Tetragonal TiTaMoIn from first principles

This crystal was built from TiTaMoZn (P4mm) by replacing Zn by In.

r2SCAN: meta-GGA DFT (our DFT code), gave the structure
HSE06: hybrid DFT (our DFT code), relaxed for itself

Computing times, on virtual CPUs of a shared AMD EPYC server
Method | k-points | One run
r2SCAN (our DFT code) | 11×11×6 | 46 s on 1 CPU
r2SCAN+rVV10 (our DFT code) | 11×11×6 | 25 s on 1 CPU
SCAN+rVV10 (VASP) | 11×11×6 | not given
HSE06 (our DFT code) | 9×9×5 | 69 s on 2 CPUs
PBEsol+DMFT (w2dynamics) | 16×16×8 | not given
One run is the wall time to compute the 4-atom cell from scratch, at fixed geometry with those k-points, plus any analysis of its bands, orbitals and charges, which differs between methods. DMFT's k-points and times are for primitive cells, which can have fewer atoms, and one run covers its bands and all the iterations of its loop.

The plasma energy is the unscreened one, from the bands' slopes on the Fermi surface, which was sampled on a fine grid of its own, and not on the k-mesh. It is not the plasmon's energy, which is shifted by transitions between bands. Among metals that have been measured, Drude fits to optical data mostly come within 10% of such values for simple and noble metals. They are up to about 40% lower for transition metals and their compounds, and lower still for strongly correlated ones. The mean over directions is a root mean square. Spin-orbit coupling can matter with Ta: in tests on metals with 5d elements, it lowered the plasma energy by 5% typically and 17% at most. The resistivity is only the part that phonons cause in a perfect, ordered crystal, by the Boltzmann equation with harmonic phonons and no thermal expansion. In tests, half of 74 compounds measured 1.1 to 2 times r2SCAN's value, or 1.2 to 2.1 times PBEsol's, in part from their defects. A quarter measured more, carbides often several times as much, and a few about a third less than was computed. Spin-orbit coupling is left out, and can matter with Ta: in tests with Ta, W, Re, Ir and Pt, leaving it out put the resistivity 4 to 36% low. The mean over directions is the inverse of the mean conductivity, and is near a polycrystal's value. HSE06 tends to make a metal's bands too wide and its moments too large, so a GGA is often nearer to measurement.

The crystal is tetragonal (P4mm). Its primitive cell in POSCAR format:
TiTaMoIn
1.0
3.3072 0 0
0 3.3072 0
0 0 6.4814
Ti In Mo Ta
1 1 1 1
Direct
0 0 0.0251
0.5 0.5 0.7522
0.5 0.5 0.2434
0 0 0.4655

Method | Formation energy (eV/atom) | Volume per atom (Å³) | Resistivity from phonons at 300 K (mean over directions), in μΩ cm | Drude plasma energy (mean over directions), in eV
r2SCAN | −0.190 | 17.72 | 45.5 | 2.41
HSE06 | −0.201 | 17.63 | n/a | n/a

It has no band gap in r2SCAN, and the states at the Fermi level are mainly Ta d, Ti d and Mo d. It has none in HSE06 either. Dynamical mean-field theory (PBEsol+DMFT in w2dynamics; U = 3.2 eV and J = 0.53 eV on Mo d; U = 3.7 eV and J = 0.57 eV on Ti d) describes the paramagnet at 600 K. Such results depend on U and J. The paramagnet is a Fermi liquid. It has a mass enhancement of 1.1 and no large unscreened d moment.

At 0 K, r2SCAN finds no imaginary vibration in a supercell of 128 atoms.